Relaxed structures: Sr2HfPbO6

In Sr2HfPbO6, one O atom in 24 (site 2 of 3) was replaced by N, F or Cl. All runs used one cell of 40 atoms, in which the atoms and the lattice relaxed.

Sr2HfPbO6 (P21/c), relaxed in r2SCAN:
{"group": "P2_1/c", "cell": {"a": 5.815, "b": 5.889, "c": 10.097, "beta": 125.15}, "sites": [["Hf", "2d", 0.5, 0, 0.5], ["O", "4e", 0.1741, 0.0238, 0.2557], ["O", "4e", 0.2572, 0.7051, 0.0419], ["O", "4e", 0.3404, 0.2163, 0.0443], ["Pb", "2a", 0, 0, 0], ["Sr", "4e", 0.2581, 0.0375, 0.7496]]}

N substituting for O (site 2 of 3) in Sr2HfPbO6 (P21/c), 1 in 24, spin-polarized, relaxed in r2SCAN:
40
Lattice="5.8127 5.8877 -0.004 -5.8359 5.9106 0.004 -5.8256 0.0114 8.2793" pbc="T T T"
Hf -2.909 2.946 0.005
Pb -5.831 5.904 0.006
O -4.083 4.643 0.303
O 1.238 7.64 0.329
O 1.249 1.73 0.36
O 1.715 4.615 0.408
O -2.455 2.856 2
Sr -2.957 6.118 2.045
O -2.471 8.704 2.036
Sr 0.013 9.035 2.032
Sr 0.039 3.19 2.057
O -6.269 5.711 2.115
O -0.484 5.764 2.109
Sr 2.885 6.121 2.074
O -4.135 4.698 3.786
O 1.661 4.714 3.806
O -4.72 7.604 3.79
O 1.111 7.607 3.777
Hf -5.787 5.858 4.145
Hf -0.016 5.907 4.133
Pb -2.946 8.854 4.135
Pb -2.939 2.963 4.153
N -7.49 7.164 4.437
O -1.187 4.24 4.516
O -7.039 4.266 4.532
O -1.701 7.105 4.47
Sr -5.897 2.729 6.211
Sr -2.843 5.677 6.215
O -5.322 6.022 6.166
O 0.453 6.055 6.161
Sr -5.882 8.632 6.228
O -3.39 8.98 6.244
O -3.44 3.138 6.289
Sr -8.718 5.655 6.261
O -7.084 4.175 7.917
O -7.564 7.19 7.924
O -1.735 7.173 7.93
O -7.101 10.065 7.941
Hf -2.936 2.958 8.272
Pb -5.823 5.903 8.272

N substituting for O (site 2 of 3) in Sr2HfPbO6 (P21/c), 1 in 24, spin-polarized, relaxed in PBEsol:
40
Lattice="5.7896 5.8858 -0.0044 -5.8044 5.9003 0.0065 -5.8004 0.0088 8.2493" pbc="T T T"
Hf -2.892 2.94 0.003
Pb -5.798 5.894 0.006
O -4.046 4.639 0.335
O 1.232 7.644 0.346
O 1.239 1.741 0.38
O 1.723 4.615 0.433
O -2.411 2.824 1.99
Sr 0.046 3.202 2.05
Sr -2.948 6.128 2.044
O -2.423 8.673 2.027
Sr 0.032 9.05 2.022
O -6.267 5.691 2.114
O -0.507 5.738 2.107
Sr 2.868 6.138 2.078
O 1.096 7.604 3.74
O -4.111 4.696 3.751
O 1.656 4.718 3.771
O -4.7 7.593 3.753
Pb -2.921 2.954 4.142
Hf -5.764 5.853 4.133
Hf -0.013 5.903 4.119
Pb -2.925 8.846 4.123
N -7.45 7.143 4.426
O -1.174 4.243 4.531
O -6.995 4.255 4.546
O -1.697 7.087 4.477
O -5.271 6.033 6.14
O 0.486 6.069 6.133
Sr -5.873 2.706 6.192
Sr -8.664 5.63 6.231
Sr -2.821 5.65 6.19
Sr -5.863 8.599 6.203
O -3.401 8.992 6.227
O -3.448 3.148 6.273
O -7.043 4.154 7.873
O -7.538 7.174 7.87
O -1.734 7.163 7.867
O -7.054 10.037 7.899
Hf -2.921 2.954 8.244
Pb -5.794 5.894 8.245

N substituting for O (site 2 of 3) in Sr2HfPbO6 (P21/c), 1 in 24, spin-polarized, relaxed in HSE06:
40
Lattice="5.7965 5.8755 -0.0048 -5.823 5.9016 0.0036 -5.8114 0.0123 8.263" pbc="T T T"
Hf -2.903 2.941 0.006
Pb -5.818 5.894 0.006
O -4.081 4.639 0.297
O 1.228 7.619 0.324
O 1.242 1.719 0.356
O 1.702 4.609 0.403
O -2.455 2.852 2.001
Sr -2.949 6.105 2.039
O -2.473 8.688 2.038
Sr 0.008 9.013 2.026
Sr 0.038 3.18 2.054
O -6.25 5.7 2.103
O -0.48 5.752 2.097
Sr 2.878 6.105 2.071
O -4.122 4.685 3.78
O 1.659 4.698 3.801
O -4.703 7.595 3.788
O 1.115 7.595 3.771
Pb -2.934 2.961 4.143
Hf -5.772 5.846 4.136
Hf -0.017 5.895 4.126
Pb -2.942 8.838 4.126
N -7.48 7.164 4.426
O -1.193 4.23 4.503
O -7.03 4.257 4.515
O -1.699 7.102 4.459
Sr -5.884 2.728 6.199
Sr -2.838 5.671 6.202
O -5.316 6.013 6.161
O 0.446 6.045 6.156
Sr -5.871 8.619 6.215
O -3.381 8.965 6.223
O -3.429 3.135 6.268
Sr -8.699 5.645 6.255
O -7.065 4.177 7.903
O -7.54 7.176 7.912
O -1.725 7.156 7.918
O -7.083 10.055 7.926
Hf -2.93 2.953 8.255
Pb -5.811 5.892 8.255

F substituting for O (site 2 of 3) in Sr2HfPbO6 (P21/c), 1 in 24, relaxed in r2SCAN:
40
Lattice="5.8238 5.9266 0.0037 -5.8528 5.9553 -0.004 -5.8285 0.0141 8.287" pbc="T T T"
Pb -0.01 0.012 0.022
Hf -2.907 2.958 0.008
O -4.125 4.648 0.344
O 1.236 7.688 0.325
O 1.267 1.725 0.391
O 1.704 4.651 0.417
O -2.358 2.749 1.939
Sr -2.933 6.221 2.001
O -2.498 8.774 2.037
Sr -0.019 9.126 2.027
Sr 0.071 3.216 2.079
O -6.375 5.847 2.14
O -0.484 5.764 2.108
Sr 2.811 6.167 2.063
O -4.136 4.863 3.693
O 1.093 7.62 3.723
O 1.715 4.776 3.848
O -4.774 7.704 3.84
Pb -2.969 3.058 4.117
Hf -5.748 5.891 4.124
Hf -0.008 5.942 4.148
Pb -2.939 8.919 4.142
O -6.969 4.242 4.474
O -1.714 7.126 4.458
O -1.094 4.25 4.559
F -7.516 6.998 4.61
Sr -5.923 2.731 6.213
Sr -2.844 5.721 6.222
O -5.352 6.097 6.154
O 0.468 6.115 6.186
Sr -5.852 8.712 6.25
O -3.481 3.198 6.344
Sr -8.76 5.663 6.281
O -3.38 9.054 6.251
O -7.12 4.232 7.895
O -1.727 7.233 7.865
O -7.575 7.262 7.915
O -7.11 10.148 7.972
Hf -2.941 2.993 8.275
Pb -5.841 5.945 8.27

F substituting for O (site 2 of 3) in Sr2HfPbO6 (P21/c), 1 in 24, relaxed in PBEsol:
40
Lattice="5.7958 5.92 0.0046 -5.8243 5.9482 -0.0038 -5.7997 0.0146 8.2551" pbc="T T T"
Pb -0.01 0.012 0.023
Hf -2.893 2.954 0.012
O 1.221 7.693 0.345
O 1.253 1.737 0.409
O -4.089 4.649 0.364
O 1.71 4.649 0.436
O -2.321 2.725 1.933
Sr -2.925 6.232 1.995
O -2.46 8.75 2.022
Sr -0.012 9.136 2.02
Sr 0.078 3.229 2.071
O -0.506 5.737 2.106
O -6.372 5.815 2.138
Sr 2.787 6.175 2.056
O -4.109 4.866 3.662
O 1.084 7.614 3.686
O 1.711 4.781 3.82
O -4.763 7.699 3.804
Pb -2.954 3.056 4.099
Hf -5.722 5.886 4.109
Hf -0.007 5.936 4.134
Pb -2.924 8.909 4.127
O -6.925 4.237 4.483
O -1.708 7.109 4.457
O -1.083 4.243 4.566
F -7.487 6.991 4.61
O -5.3 6.112 6.126
Sr -5.9 2.713 6.189
Sr -2.822 5.698 6.194
O 0.492 6.127 6.158
Sr -5.828 8.685 6.227
O -3.388 9.057 6.237
O -3.487 3.211 6.318
Sr -8.711 5.636 6.256
O -7.077 4.214 7.848
O -1.732 7.22 7.814
O -7.554 7.247 7.862
O -7.065 10.121 7.923
Hf -2.926 2.989 8.241
Pb -5.812 5.939 8.239

F substituting for O (site 2 of 3) in Sr2HfPbO6 (P21/c), 1 in 24, relaxed in HSE06:
40
Lattice="5.8097 5.9131 0.0051 -5.8435 5.9465 -0.0017 -5.8174 0.0191 8.2741" pbc="T T T"
Pb -0.01 0.012 0.022
Hf -2.901 2.952 0.009
O -4.127 4.644 0.334
O 1.228 7.665 0.32
O 1.261 1.712 0.389
O 1.689 4.645 0.418
O -2.357 2.745 1.94
Sr -2.929 6.209 1.996
O -2.503 8.757 2.048
Sr -0.028 9.102 2.024
Sr 0.069 3.206 2.079
O -6.357 5.839 2.13
O -0.482 5.754 2.098
Sr 2.803 6.15 2.062
O -4.126 4.855 3.688
O 1.095 7.608 3.721
O 1.711 4.757 3.845
O -4.758 7.697 3.843
Pb -2.969 3.061 4.111
Hf -5.739 5.883 4.12
Hf -0.011 5.933 4.143
Pb -2.936 8.905 4.138
O -6.959 4.227 4.459
O -1.717 7.124 4.452
O -1.101 4.243 4.551
F -7.508 6.98 4.603
Sr -5.913 2.733 6.205
Sr -2.841 5.722 6.215
O -5.348 6.088 6.155
O 0.459 6.104 6.186
Sr -5.839 8.709 6.246
O -3.37 9.042 6.233
O -3.478 3.203 6.334
Sr -8.751 5.659 6.281
O -7.106 4.24 7.885
O -1.717 7.22 7.86
O -7.556 7.253 7.914
O -7.098 10.143 7.97
Hf -2.939 2.993 8.264
Pb -5.832 5.939 8.259

Cl substituting for O (site 2 of 3) in Sr2HfPbO6 (P21/c), 1 in 24, relaxed in r2SCAN:
40
Lattice="5.8383 5.91 -0.0279 -6.0063 6.0745 -0.0145 -5.9274 0.0527 8.2994" pbc="T T T"
Pb -0.211 11.967 0.039
Hf -3.012 2.988 0.079
O 1.29 1.684 0.25
O 1.642 4.616 0.294
O -4.259 4.706 0.428
O 1.194 7.681 0.389
O -2.639 8.915 1.853
Sr 2.756 6.108 1.978
Sr -2.975 6.404 1.964
Sr -0.197 9.118 2.004
O -2.481 2.812 2.087
Sr 0.051 3.255 2.069
O -6.532 5.84 2.135
O -0.526 5.892 2.059
O -4.058 5.052 3.682
O -4.978 7.789 3.738
O 1.562 4.833 3.792
O 1.035 7.767 3.772
Pb -3.13 3.226 4.074
Hf -5.757 5.934 4.103
Hf -0.091 6.001 4.107
Pb -3.056 9.071 4.131
O -6.823 4.242 4.437
O -1.234 4.235 4.44
O -1.765 7.155 4.418
Cl -7.92 7.108 4.603
O -5.409 6.248 6.133
O -3.555 3.287 6.178
Sr -2.894 5.838 6.219
O 0.274 6.067 6.189
Sr -6.026 8.876 6.174
Sr -6.053 2.77 6.256
O -3.597 9.145 6.39
Sr -9.189 5.715 6.579
O -7.378 10.312 7.848
O -7.767 7.399 7.871
O -7.31 4.321 7.97
O -1.86 7.301 7.997
Hf -3.023 3.032 8.204
Pb -6.005 6.035 8.209

Cl substituting for O (site 2 of 3) in Sr2HfPbO6 (P21/c), 1 in 24, relaxed in PBEsol:
40
Lattice="5.8103 5.9038 -0.0283 -5.9689 6.0597 -0.0145 -5.8951 0.0481 8.2692" pbc="T T T"
Hf -2.993 2.981 0.076
Pb -6.013 6.043 0.07
O 1.27 1.703 0.269
O 1.654 4.619 0.314
O -4.211 4.706 0.444
O 1.181 7.686 0.404
O -2.598 8.882 1.85
Sr 2.739 6.123 1.977
Sr -2.958 6.406 1.957
Sr -0.187 9.12 1.998
O -2.434 2.787 2.071
Sr 0.062 3.269 2.061
O -6.518 5.802 2.137
O -0.543 5.863 2.056
O -4.018 5.056 3.663
O 1.027 7.75 3.733
O -4.96 7.779 3.709
O 1.568 4.83 3.76
Pb -3.106 3.215 4.054
Hf -5.722 5.922 4.089
Hf -0.084 5.99 4.091
Pb -3.034 9.053 4.117
O -6.781 4.228 4.435
O -1.208 4.225 4.445
O -1.755 7.139 4.417
Cl -7.883 7.077 4.596
O -5.357 6.256 6.104
Sr -5.995 8.834 6.148
Sr -6.022 2.744 6.23
O -3.554 3.285 6.163
Sr -2.866 5.804 6.189
O 0.296 6.073 6.161
O -3.596 9.144 6.363
Sr -9.134 5.687 6.56
O -7.738 7.371 7.828
O -7.317 10.27 7.803
O -7.257 4.288 7.919
O -1.864 7.277 7.943
Hf -3.005 3.023 8.174
Pb -5.969 6.018 8.178

Cl substituting for O (site 2 of 3) in Sr2HfPbO6 (P21/c), 1 in 24, relaxed in HSE06:
40
Lattice="5.8251 5.8975 -0.0237 -5.9958 6.0648 -0.012 -5.9143 0.0587 8.2845" pbc="T T T"
Pb -0.213 11.946 0.041
Hf -3.007 2.984 0.079
O 1.287 1.669 0.243
O 1.631 4.608 0.295
O -4.259 4.703 0.42
O 1.188 7.657 0.385
O -2.634 8.886 1.857
Sr 2.752 6.093 1.975
Sr -2.967 6.385 1.961
Sr -0.2 9.098 2.004
O -2.487 2.813 2.094
Sr 0.047 3.246 2.074
O -6.508 5.842 2.121
O -0.524 5.887 2.052
O -4.051 5.037 3.68
O -4.976 7.784 3.748
O 1.558 4.82 3.781
O 1.04 7.765 3.776
Pb -3.124 3.225 4.069
Hf -5.749 5.925 4.098
Hf -0.09 5.993 4.103
Pb -3.055 9.054 4.128
O -6.819 4.237 4.422
O -1.24 4.227 4.431
O -1.762 7.151 4.42
Cl -7.913 7.1 4.597
O -5.41 6.226 6.135
Sr -6.037 2.778 6.24
O -3.539 3.287 6.159
Sr -2.89 5.835 6.215
O 0.274 6.06 6.188
Sr -6.013 8.865 6.166
O -3.59 9.143 6.381
Sr -9.171 5.716 6.579
O -7.363 10.309 7.846
O -7.741 7.387 7.863
O -7.292 4.33 7.965
O -1.849 7.291 7.99
Hf -3.015 3.029 8.192
Pb -5.992 6.029 8.202
